Computed properties of MgScB4 (Immm)

This crystal was derived from MgB2 (P6/mmm) by replacing 50% of the Mg by Sc in an ordered pattern.

Structure relaxed by PBE in the program VASP. Relaxed separately: the machine-learned potential PET-OMat-S.

Computing times, on virtual CPUs of a shared server
Method | k-points | One run
PBE (VASP) | 12×12×12 | 2.1 min on 1 CPU
r2SCAN (VASP) | 12×12×12 | 3.5 min on 2 CPUs
PET-OMat-S | n/a | under 1 s on 1 CPU
One run is the wall time to compute the 6-atom cell from scratch, at fixed geometry with those k-points, plus any analysis of its bands, orbitals and charges, which differs between methods.

The plasma energy is the unscreened one, from the bands' slopes on the Fermi surface, which was sampled on a fine grid of its own, and not on the k-mesh. It is not the plasmon's energy, which is shifted by transitions between bands. Among metals that have been measured, Drude fits to optical data mostly come within 10% of such values for simple and noble metals. They are up to about 40% lower for transition metals and their compounds, and lower still for strongly correlated ones. The mean over directions is a root mean square. The product ρλ of resistivity and mean free path follows from the Fermi surface alone, which was sampled on a fine grid of its own, and not on the k-mesh. It assumes one mean free path λ for all electrons, and gives neither ρ nor λ by itself. The smaller it is, the less resistivity a thin film's or wire's surfaces add. As a guide to real films it is rough: among metals that have been measured, fits to resistivity against thickness match it for some, and are larger for most, at times tenfold. The mean over directions is a harmonic one.

The crystal is orthorhombic (Immm). Its primitive cell in POSCAR format:
MgScB4
1.0
3.117 0 0
-1.5585 2.6703 3.559
-1.5585 -2.6703 3.559
B Sc Mg
4 1 1
Direct
0.7447 0.4148 0.0747
0.2553 0.9253 0.5852
0.2553 0.5852 0.9253
0.7447 0.0747 0.4148
0 0 0
0.5 0.5 0.5

Formation energy (eV/atom): PBE gives −0.480, PET-OMat-S gives −0.467
Volume per atom (Å³): PBE gives 9.87, PET-OMat-S gives 9.83
Drude plasma energy (mean over directions), in eV: PBE gives 3.49
Resistivity times mean free path, ρλ (mean over directions), in 10⁻¹⁶ Ω m²: PBE gives 22.13

It has no band gap in PBE, and the states at the Fermi level are mainly B p and Sc d.

At 0 K, PBE finds no imaginary vibration at the zone centre. Its PBE energy of mixing from MgB2 and ScB2 in the P6/mmm structure is +6 meV/atom.